Relaxed structures: SnTe2

One point defect at a time was put into SnTe2: Sn-on-Te antisite; Te-on-Sn antisite. The perfect cell has 27 atoms. Its lattice was held, and the atoms relaxed.

SnTe2 (P-3m1), relaxed in r2SCAN+D3(BJ) (VASP):
{"group": "P-3m1", "cell": {"a": 4.259, "c": 5.87}, "sites": [["Sn", "1a", 0, 0, 0], ["Te", "2d", "1/3", "2/3", 0.7018]]}

A neutral Sn-on-Te antisite in SnTe2 (P-3m1), 27-atom cell, relaxed in r2SCAN+D3(BJ) (VASP):
{"group": "R3m", "cell": {"a": 12.777, "c": 17.611}, "sites": [["Sn", "3a", 0, 0, 0.0165], ["Sn", "9b", 0.1086, 0.2171, 0.8912], ["Sn", "9b", 0.1099, 0.555, 0.8909], ["Sn", "9b", 0.1109, 0.5555, 0.2176], ["Te", "3a", 0, 0, 0.3231], ["Te", "3a", 0, 0, 0.6477], ["Te", "9b", 0.2166, 0.1083, 0.1236], ["Te", "9b", 0.2185, 0.1093, 0.7872], ["Te", "9b", 0.2208, 0.4416, 0.1205], ["Te", "18c", 0.0034, 0.3364, 0.32]]}

A neutral Sn-on-Te antisite in SnTe2 (P-3m1), 27-atom cell, relaxed in rev-vdW-DF2 (VASP):
{"group": "R3m", "cell": {"a": 13.023, "c": 17.254}, "sites": [["Sn", "3a", 0, 0, 0.013], ["Sn", "9b", 0.109, 0.218, 0.889], ["Sn", "9b", 0.11, 0.555, 0.2191], ["Sn", "9b", 0.1101, 0.5551, 0.8918], ["Te", "3a", 0, 0, 0.3274], ["Te", "3a", 0, 0, 0.6523], ["Te", "9b", 0.2166, 0.1083, 0.1215], ["Te", "9b", 0.2207, 0.1103, 0.7824], ["Te", "9b", 0.2214, 0.4427, 0.1188], ["Te", "18c", 0.0003, 0.3329, 0.6566]]}

A neutral Sn-on-Te antisite in SnTe2 (P-3m1), 27-atom cell, relaxed in LDA (CP2K):
{"group": "R3m", "cell": {"a": 12.777, "c": 17.089}, "sites": [["Sn", "3a", 0, 0, 0.0077], ["Sn", "9b", 0.1091, 0.2181, 0.8917], ["Sn", "9b", 0.1105, 0.5553, 0.2197], ["Sn", "9b", 0.1111, 0.2221, 0.223], ["Te", "3a", 0, 0, 0.3248], ["Te", "3a", 0, 0, 0.6525], ["Te", "9b", 0.2169, 0.1084, 0.1202], ["Te", "9b", 0.2197, 0.1098, 0.7855], ["Te", "9b", 0.2219, 0.4438, 0.1195], ["Te", "18c", 0.0022, 0.3338, 0.3227]]}

A neutral Te-on-Sn antisite in SnTe2 (P-3m1), 27-atom cell, relaxed in r2SCAN+D3(BJ) (VASP) (doubtful: the cell, or its vacuum, may be too small for this result):
27
Lattice="0 7.3767 5.8704 -6.3884 3.6884 -5.8704 -6.3884 -3.6884 5.8704" pbc="T T T"
Te -10.541 1.284 -1.956
Te -2.265 1.284 -1.956
Te -6.403 1.233 -1.676
Te -8.468 4.995 -1.7
Te -4.339 4.995 -1.7
Te -6.403 8.581 -1.613
Sn -8.522 0.001 0.015
Sn -4.285 0.001 0.015
Te -0.015 0.001 0.017
Sn -6.403 3.71 0.074
Sn -8.539 7.359 0.101
Sn -4.267 7.359 0.101
Te -8.583 2.473 1.742
Te -4.223 2.473 1.742
Te -6.403 6.133 1.858
Te -6.403 1.253 4.046
Te -8.583 4.908 4.159
Te -4.223 4.908 4.159
Sn -8.544 0.029 5.801
Sn -4.262 0.029 5.801
Sn -6.403 3.676 5.83
Te -6.403 -1.192 7.512
Te -8.471 2.393 7.602
Te -4.336 2.393 7.602
Te -6.403 6.152 7.58
Te -10.544 6.103 7.858
Te -2.263 6.103 7.858

A neutral Te-on-Sn antisite in SnTe2 (P-3m1), 27-atom cell, relaxed in rev-vdW-DF2 (VASP) (doubtful: the cell, or its vacuum, may be too small for this result):
27
Lattice="0 7.5191 5.7514 -6.5117 3.7595 -5.7514 -6.5117 -3.7595 5.7514" pbc="T T T"
Te -10.771 1.307 -1.913
Te -2.282 1.307 -1.913
Te -6.527 1.252 -1.694
Te -8.665 5.055 -1.723
Te -4.389 5.055 -1.723
Te -6.527 8.782 -1.714
Sn -8.696 0.003 0.016
Sn -4.358 0.003 0.016
Te -0.015 0.007 0.016
Sn -2.188 3.772 -0.012
Sn -8.701 7.517 0.043
Sn -4.353 7.517 0.043
Sn -6.527 3.778 0.064
Te -8.725 2.51 1.79
Te -4.328 2.51 1.79
Te -6.527 6.281 1.827
Te -6.527 1.248 3.954
Te -8.724 5.017 3.991
Te -4.33 5.017 3.991
Sn -4.354 0.012 5.739
Sn -6.527 3.75 5.719
Te -6.527 -1.254 7.496
Te -8.665 2.472 7.505
Te -4.389 2.472 7.505
Te -6.527 6.275 7.478
Te -10.772 6.22 7.696
Te -2.282 6.22 7.696

A neutral Te-on-Sn antisite in SnTe2 (P-3m1), 27-atom cell, relaxed in LDA (CP2K) (doubtful: the cell, or its vacuum, may be too small for this result):
27
Lattice="0 7.3769 5.6964 -6.3886 3.6885 -5.6964 -6.3886 -3.6885 5.6964" pbc="T T T"
Te -10.584 1.273 -1.847
Te -2.223 1.273 -1.847
Te -6.403 1.237 -1.69
Te -8.511 4.945 -1.702
Te -4.296 4.945 -1.702
Te -6.403 8.584 -1.725
Sn -8.525 0.004 0.016
Sn -4.282 0.004 0.016
Te -0.015 0.004 0.016
Sn -6.403 3.702 0.048
Sn -2.147 3.7 -0.005
Sn -8.536 7.374 0.035
Sn -4.271 7.374 0.035
Te -8.554 2.462 1.756
Te -4.253 2.462 1.756
Te -6.403 6.161 1.784
Te -6.403 1.225 3.942
Te -8.553 4.924 3.971
Te -4.253 4.924 3.971
Sn -4.271 0.011 5.691
Sn -6.403 3.683 5.68
Te -8.511 2.44 7.428
Te -4.295 2.44 7.428
Te -6.403 6.149 7.418
Te -6.403 -1.198 7.452
Te -10.584 6.112 7.574
Te -2.223 6.112 7.574
